Hexagonal PrAuSi from first principles

This crystal was derived from PrAuGe (P63mc) by replacing Ge by Si.

Structure relaxed by PBEsol in the program VASP. Also run on that structure: the hybrid HSE06 (our DFT code) and PBEsol+U (our DFT code; an effective U of 6 eV on Pr f (orthogonalised atomic orbitals)).

Computing times, on virtual CPUs of a shared AMD EPYC server
Method | k-points | One run
PBEsol (VASP) | 9×9×5 | not given
PBEsol+U (our DFT code) | 9×9×5 | 6.5 min on 1 CPU
r2SCAN (our DFT code) | 9×9×5 | 93 s on 2 CPUs
HSE06 (our DFT code) | 7×7×4 | 6 min on 6 CPUs
HSEsol (our DFT code) | 7×7×4 | 3.6 min on 6 CPUs
One run is the wall time to compute the 6-atom cell from scratch, at fixed geometry with those k-points, plus any analysis of its bands, orbitals and charges, which differs between methods.

PBEsol: Without U the 4f levels lie too near the Fermi level. HSE06: An open 4f shell can settle in one of several states, which need not be the lowest. PBEsol+U: An open 4f shell can settle in one of several states, which need not be the lowest. HSE06 tends to make a metal's bands too wide and its moments too large, so a GGA is often nearer to measurement. The density of states is a broadened average over interpolated bands, and can be 20% or more from the value at the Fermi level itself. Bulk PrAuSi was computed with parallel spins. At its relaxed geometry under PBEsol, one antiparallel start ends about 20 meV per magnetic atom higher, and no other order was tried. The k-mesh alone can make changes of about 3% in the density of states, so its trend here is hardly resolved. A review of the runs doubts the density of states from PBEsol (VASP), as the average over energy may be far from the value at the Fermi level itself, and can even change the other way. A review of the runs doubts the density of states and spin moment per atom from PBEsol+U (our DFT code), as the run may have ended in a false, metastable or unconverged electronic or spin state.

Formation energy (eV/atom): PBEsol gives −0.798
Spin moment per atom (μB): PBEsol gives 0.70, HSE06 gives 0.68, PBEsol+U gives 0.74
Volume per atom (Å³): PBEsol gives 21.27
Density of states at E_F (states/eV per atom): PBEsol gives 2.47, HSE06 gives 0.27, PBEsol+U gives 1.41

It has no band gap in PBEsol, and the states at the Fermi level are mainly Pr f. It has none in HSE06 or HSEsol either. PBEsol in our DFT code has no result, as it didn't converge within the allowed steps.

The machine-learned potential PET-OMat-S relaxes the crystal into a higher symmetry, or very nearly so.

The crystal is hexagonal (P63mc). Its primitive cell in JSON:
{"lattice_angstrom": [[4.3062, 0.0, 0.0], [-2.1531, 3.7293, 0.0], [0.0, 0.0, 7.9456]], "species": ["Si", "Si", "Pr", "Pr", "Au", "Au"], "fractional": [[0.3333, 0.6667, 0.7403], [0.6667, 0.3333, 0.2403], [0.0, 0.0, 0.0058], [0.0, 0.0, 0.5058], [0.3333, 0.6667, 0.266], [0.6667, 0.3333, 0.766]]}